Relaxed structures: BaCaPt2Ga2

In BaCaPt2Ga2, a fraction x of the Ca atoms was replaced by Mg. Every composition used one cell of 12 atoms with 2 of these sites, and the atoms and the lattice relaxed.

BaCaPt2Ga2 (C2/m), relaxed in PBEsol (GPAW):
{"group": "C2/m", "cell": {"a": 7.654, "b": 4.419, "c": 8.093, "beta": 90.03}, "sites": [["Ba", "2a", 0, 0, 0], ["Ca", "2c", 0, 0, 0.5], ["Ga", "4i", 0.1665, 0.5, 0.2965], ["Pt", "4i", 0.1666, 0.5, 0.7062]]}

BaMgPt2Ga2 (C2/m), relaxed in PBEsol (GPAW):
{"group": "C2/m", "cell": {"a": 7.652, "b": 4.402, "c": 7.531, "beta": 90.24}, "sites": [["Ba", "2a", 0, 0, 0], ["Ga", "4i", 0.1657, 0.5, 0.6807], ["Mg", "2c", 0, 0, 0.5], ["Pt", "4i", 0.1673, 0.5, 0.3261]]}
